Relaxed structures: Al2NP

Hydrostatic pressure was applied to Al2NP. The atoms and the lattice relaxed at each pressure.

Al2NP (P3m1), at 1.5 GPa, relaxed in LDA (VASP):
{"group": "P3m1", "cell": {"a": 3.432, "c": 17.074}, "sites": [["Al", "1a", 0, 0, 0.1394], ["Al", "1a", 0, 0, 0.4738], ["Al", "1a", 0, 0, 0.8678], ["Al", "1b", "1/3", "2/3", 0.0029], ["Al", "1b", "1/3", "2/3", 0.3363], ["Al", "1b", "1/3", "2/3", 0.6702], ["N", "1a", 0, 0, 0.029], ["N", "1a", 0, 0, 0.3635], ["N", "1b", "1/3", "2/3", 0.8939], ["P", "1a", 0, 0, 0.7302], ["P", "1b", "1/3", "2/3", 0.1992], ["P", "1b", "1/3", "2/3", 0.5339]]}

Al2NP (P3m1), at 3 GPa, relaxed in LDA (VASP):
{"group": "P3m1", "cell": {"a": 3.417, "c": 17.026}, "sites": [["Al", "1a", 0, 0, 0.1393], ["Al", "1a", 0, 0, 0.4736], ["Al", "1a", 0, 0, 0.868], ["Al", "1b", "1/3", "2/3", 0.0029], ["Al", "1b", "1/3", "2/3", 0.3363], ["Al", "1b", "1/3", "2/3", 0.6701], ["N", "1a", 0, 0, 0.0288], ["N", "1a", 0, 0, 0.3633], ["N", "1b", "1/3", "2/3", 0.8938], ["P", "1a", 0, 0, 0.7305], ["P", "1b", "1/3", "2/3", 0.1993], ["P", "1b", "1/3", "2/3", 0.534]]}

Al2NP (P3m1), at 4.5 GPa, relaxed in LDA (VASP):
{"group": "P3m1", "cell": {"a": 3.403, "c": 16.98}, "sites": [["Al", "1a", 0, 0, 0.1392], ["Al", "1a", 0, 0, 0.4734], ["Al", "1a", 0, 0, 0.8681], ["Al", "1b", "1/3", "2/3", 0.003], ["Al", "1b", "1/3", "2/3", 0.3363], ["Al", "1b", "1/3", "2/3", 0.67], ["N", "1a", 0, 0, 0.0287], ["N", "1a", 0, 0, 0.3631], ["N", "1b", "1/3", "2/3", 0.8937], ["P", "1a", 0, 0, 0.7307], ["P", "1b", "1/3", "2/3", 0.1995], ["P", "1b", "1/3", "2/3", 0.5342]]}

Al2NP (P3m1), at 6 GPa, relaxed in LDA (VASP):
{"group": "P3m1", "cell": {"a": 3.389, "c": 16.934}, "sites": [["Al", "1a", 0, 0, 0.1391], ["Al", "1a", 0, 0, 0.4733], ["Al", "1a", 0, 0, 0.8682], ["Al", "1b", "1/3", "2/3", 0.003], ["Al", "1b", "1/3", "2/3", 0.3364], ["Al", "1b", "1/3", "2/3", 0.6699], ["N", "1a", 0, 0, 0.0286], ["N", "1a", 0, 0, 0.3629], ["N", "1b", "1/3", "2/3", 0.8937], ["P", "1a", 0, 0, 0.7309], ["P", "1b", "1/3", "2/3", 0.1997], ["P", "1b", "1/3", "2/3", 0.5343]]}
